Pb2Cu2CoO2S2 (I4/mmm)

This crystal was modelled from Sr2Cu2CoO2S2 (I4/mmm) by replacing Sr by Pb.

The geometry is from PBEsol (VASP, 520 eV cutoff) under symmetry constraints. Single-point runs followed with the hybrid HSE06 (VASP) and r2SCAN (VASP). Values from the machine-learned potential MACE-MPA-0 follow a separate relaxation.

Computing times, on virtual CPUs of a shared Intel Xeon server
Method | k-points | One run
PBEsol (VASP) | 8×8×8 | 4 min on 4 CPUs
r2SCAN (VASP) | 8×8×8 | 38 min on 8 CPUs
MS0 (VASP) | 8×8×8 | 33 min on 8 CPUs
HSE06 (VASP) | 5×5×5 | 1.8 h on 16 CPUs
MACE-MPA-0 | n/a | under 1 s on 1 CPU
One run is the wall time to compute the 9-atom cell from scratch, at fixed geometry with those k-points, plus any analysis of its bands, orbitals and charges, which differs between methods.

The formation energy's elemental references include the S8 molecule. The density of states is a broadened average over interpolated bands, and can be 20% or more from the value at the Fermi level itself. The spins were started parallel, and another order may lie lower. A review of the runs doubts the density of states from r2SCAN (VASP), as the average over energy may be far from the value at the Fermi level itself, and can even change the other way.

data_Pb2Cu2CoO2S2
_symmetry_space_group_name_H-M 'I4/mmm'
_symmetry_Int_Tables_number 139
_cell_length_a 3.78
_cell_length_b 3.78
_cell_length_c 19.355
_cell_angle_alpha 90
_cell_angle_beta 90
_cell_angle_gamma 90
loop_
_atom_site_label
_atom_site_fract_x
_atom_site_fract_y
_atom_site_fract_z
O1 0 0.5 0
S1 0 0 0.1763
Co1 0 0 0
Cu1 0 0.5 0.25
Pb1 0 0 0.4057

At 0 K, MACE-MPA-0 finds it unstable, with imaginary vibration at the zone centre (down to 45i cm⁻¹).

Property | Method and value
Formation energy (eV/atom) | PBEsol gives −0.572
Spin moment per atom (μB) | PBEsol gives 0.20, HSE06 gives 0.30, r2SCAN gives 0.20
Volume per atom (Å³) | PBEsol gives 15.36, MACE-MPA-0 gives 15.95
Density of states at E_F (states/eV per atom) | PBEsol gives 0.51, r2SCAN gives 0.32

It has no band gap in PBEsol. PBEsol+DMFT in the program w2dynamics has no result, as its Monte Carlo chains stayed in different states.